Trigonal Rb3Ta2NbO9 from first principles

Rb3Ta2NbO9 was modelled from K3Ta2NbO9 (P-3m1; itself made from KTaO3 by substitution) by replacing K by Rb.

The geometry is from PBE (VASP, 520 eV cutoff) under symmetry constraints. Single-point runs followed with the hybrid HSE06@PBE (GPAW). Values from the machine-learned potential SevenNet-l3i5 follow a separate relaxation.

Computing times, on virtual CPUs of a shared server
Method | k-points | One run
PBE (VASP) | 6×6×4 | not given
HSE06@PBE (GPAW) | 3×3×2 | 3.7 min on 4 CPUs
SevenNet-l3i5 | n/a | 1.4 s on 1 CPU
One run is the wall time to compute the 15-atom cell from scratch, at fixed geometry with those k-points, plus any analysis of its bands, orbitals and charges, which differs between methods.

A machine-learned potential finds that this structure, once disturbed, distorts and gains at least 44 meV per atom.

The crystal is trigonal (P-3m1). Its primitive cell in POSCAR format:
Rb3Ta2NbO9
1.0
5.7552 0 0
-2.8776 4.9842 0
0 0 7.0483
O Rb Nb Ta
9 3 1 2
Direct
0.5 0 0
0.1667 0.8333 0.3333
0.6666 0.8333 0.3333
0.1667 0.3334 0.3333
0.8333 0.1667 0.6667
0.3334 0.1667 0.6667
0.8333 0.6666 0.6667
0.5 0.5 0
0 0.5 0
0.6667 0.3333 0.334
0.3333 0.6667 0.666
0 0 0
0 0 0.5
0.3333 0.6667 0.1665
0.6667 0.3333 0.8335

Property | Method and value
Band gap (eV) | PBE gives 1.79, HSE06@PBE gives 3.60
Formation energy (eV/atom) | PBE gives −2.535, SevenNet-l3i5 gives −2.492
Volume per atom (Å³) | PBE gives 13.48, SevenNet-l3i5 gives 13.59
Bulk modulus (GPa) | SevenNet-l3i5 gives 179
Harmonic-mean electron mass (m_e) | PBE gives 0.409

In PBE the gap is indirect; the valence edge is mainly O p; the conduction edge is mainly Ta d and Nb d.

At 0 K, SevenNet-l3i5 finds it unstable, with imaginary vibration at the zone centre (down to 190i cm⁻¹).